Tetragonal Sc2B3N5 from first principles

This crystal was built from Al2B3N5 (I-4m2; itself made from BN by substitution) by replacing Al by Sc.

r2SCAN: meta-GGA DFT (VASP), gave the structure
HSE06: hybrid DFT (VASP), at the r2SCAN geometry
PBEsol: plane-wave DFT (VASP), relaxed for itself
RPA@r2SCAN: random-phase approximation (VASP), at the r2SCAN geometry

Computing times, on virtual CPUs of a shared Intel Xeon server
Method | k-points | One run
r2SCAN (VASP) | 10×10×10 | 3.5 min on 2 CPUs
PBEsol (VASP) | 10×10×10 | 2.6 min on 1 CPU
SCAN+rVV10 (VASP) | 10×10×10 | 3.5 min on 2 CPUs
HSE06 (VASP) | 6×6×6 | 20 min on 16 CPUs
RPA@r2SCAN (VASP) | n/a | 2.5 h on 16 CPUs
One run is the wall time to compute the 10-atom cell from scratch, at fixed geometry with those k-points, plus any analysis of its bands, orbitals and charges, which differs between methods. The RPA's time for a cell covers about twenty starts of its program, on the primitive cell and several k-meshes, which count as one run.

A machine-learned potential finds that this structure, once disturbed, distorts and gains at least 242 meV per atom. The RPA's numerical error is about 5 meV per atom in a crystal with a clear gap and 15 in one without, or at times three times that, so it doesn't resolve smaller differences.

{"space_group": "I-4m2 (No. 119)", "abc_angstrom": [2.831, 2.831, 21.835], "angles": [90, 90, 90], "sites": [["B", "2a", 0, 0, 0], ["B", "4e", 0, 0, 0.4209], ["N", "4f", 0, 0.5, 0.0391], ["N", "4f", 0.5, 0, 0.1177], ["N", "2c", 0, 0.5, 0.25], ["Sc", "4e", 0, 0, 0.1847]]}

Sc has 4 N at 2.01 to 2.04 Å; B has 4 N at 1.65 to 1.66 Å.

At 0 K, PBEsol finds it unstable, with imaginary vibration at the zone centre (down to 154i cm⁻¹).

Property | Method and value
Band gap (eV) | r2SCAN gives 0.37, HSE06 gives 1.17, PBEsol gives 0.00
Formation energy (eV/atom) | r2SCAN gives −0.973, PBEsol gives −0.974, RPA@r2SCAN gives −0.852
Volume per atom (Å³) | r2SCAN gives 8.75, PBEsol gives 8.62
Harmonic-mean electron mass (m_e) | r2SCAN gives 0.657
Highest TO phonon at Γ (cm⁻¹) | PBEsol gives 1016

In r2SCAN the valence edge is mainly N p; the conduction edge is mainly Sc d.